Triclinic PtGeSe2Te2 from first principles

PtGeSe2Te2 was built from PtSeTe (P21/m) by replacing 50% of the Pt by Ge in an ordered pattern.

Our DFT code relaxed the cell in rVV10, with our DFT code's soft PAW datasets, plane waves to 420 eV, Gaussian smearing of 0.1 eV. A copy was also relaxed with r2SCAN+rVV10 (our DFT code).

Computing times, on virtual CPUs of a shared AMD EPYC server
Method | k-points | One run
rVV10 (our DFT code) | 5×5×5 | 72 s on 2 CPUs
r2SCAN-L (VASP) | 5×5×5 | not given
r2SCAN+rVV10 (our DFT code) | 5×5×5 | 66 s on 2 CPUs
HSE06 (our DFT code) | 3×3×3 | 2 min on 2 CPUs
One run is the wall time to compute the 12-atom cell from scratch, at fixed geometry with those k-points, plus any analysis of its bands, orbitals and charges, which differs between methods.

The density of states is a broadened average over interpolated bands, and can be 20% or more from the value at the Fermi level itself. The geometry comes from the rVV10 functional, which tends to make lattice constants too large, by up to about 3%.

The crystal is triclinic (P-1). Its primitive cell in fractional coordinates:
a, b, c = 6.833, 6.758, 7.879 Å; α, β, γ = 105.68°, 107.17°, 108.96°
Se 0.5364 0.2709 0.0848
Se 0.0488 0.7933 0.0783
Se 0.9512 0.2067 0.9217
Se 0.4636 0.7291 0.9152
Te 0.9401 0.2283 0.4035
Te 0.447 0.7115 0.4181
Te 0.553 0.2885 0.5819
Te 0.0599 0.7717 0.5965
Ge 0.251 0.2752 0.7708
Ge 0.749 0.7248 0.2292
Pt 0.7545 0.7561 0.7563
Pt 0.2455 0.2439 0.2437

At 0 K, rVV10 finds no imaginary vibration at the zone centre.

Property | rVV10 | r2SCAN+rVV10
Formation energy (eV/atom) | −0.198 | −0.261
Volume per atom (Å³) | 25.04 | 24.79
Bulk modulus (GPa) | 50 | 35
Density of states within 0.4 eV of E_F (states/eV per atom) | 0.43 | 0.22
Shear modulus (GPa) | 20 | 21
Debye temperature from elasticity (K) | 188 | 186

It has no band gap in rVV10, and the states at the Fermi level are mainly Te p and Se p.